Ni2PdCuIn2 (P-6m2)

This crystal was derived from Ni2AuCuIn2 (P-6m2; itself made from Ni2In by substitution) by replacing Au by Pd.

We optimised the atoms and lattice with plane-wave r2SCAN in our DFT code, keeping the symmetry. For comparison we relaxed it with the hybrid HSE06 (our DFT code), PBEsol (our DFT code) and the machine-learned potential PET-OMat-S.

Computing times, on virtual CPUs of a shared AMD EPYC server
Method | k-points | One run
r2SCAN (our DFT code) | 10×10×7 | 46 s on 1 CPU
r2SCAN (VASP) | 10×10×7 | not given
PBEsol (our DFT code) | 10×10×7 | 38 s on 1 CPU
TM (VASP) | 10×10×7 | not given
r2SCAN+rVV10 (our DFT code) | 10×10×7 | 32 s on 1 CPU
HSE06 (our DFT code) | 8×8×6 | 41 s on 6 CPUs
PET-OMat-S | n/a | under 1 s on 1 CPU
One run is the wall time to compute the 6-atom cell from scratch, at fixed geometry with those k-points, plus any analysis of its bands, orbitals and charges, which differs between methods.

A machine-learned potential finds that this structure, once disturbed, distorts and gains at least 52 meV per atom. The properties listed below are for a state with no moment on Ni. HSE06 tends to make a metal's bands too wide and its moments too large, so a GGA is often nearer to measurement. The density of states is a broadened average over interpolated bands, and can be 20% or more from the value at the Fermi level itself.

The crystal is hexagonal (P-6m2). Its primitive cell in POSCAR format:
Ni2PdCuIn2
1.0
4.3877 0 0
-2.1938 3.7998 0
0 0 5.3614
Ni Cu In Pd
2 1 2 1
Direct
0 0 0.2603
0 0 0.7397
0.6667 0.3333 0.5
0.6667 0.3333 0
0.3333 0.6667 0.5
0.3333 0.6667 0

At 0 K, PBEsol finds it unstable, with imaginary vibration at the zone centre (down to 61i cm⁻¹).

Property | Method and value
Formation energy (eV/atom) | r2SCAN gives −0.069, HSE06 gives −0.133, PBEsol gives −0.075, PET-OMat-S gives −0.059
Volume per atom (Å³) | r2SCAN gives 14.90, HSE06 gives 15.02, PBEsol gives 14.68, PET-OMat-S gives 15.37
Bulk modulus (GPa) | HSE06 gives 131
Density of states at E_F (states/eV per atom) | r2SCAN gives 0.47, HSE06 gives 0.35, PBEsol gives 0.48
Highest phonon at Γ (cm⁻¹) | HSE06 gives 236, PBEsol gives 243, PET-OMat-S gives 226

It has no band gap in r2SCAN. It has none in HSE06 either.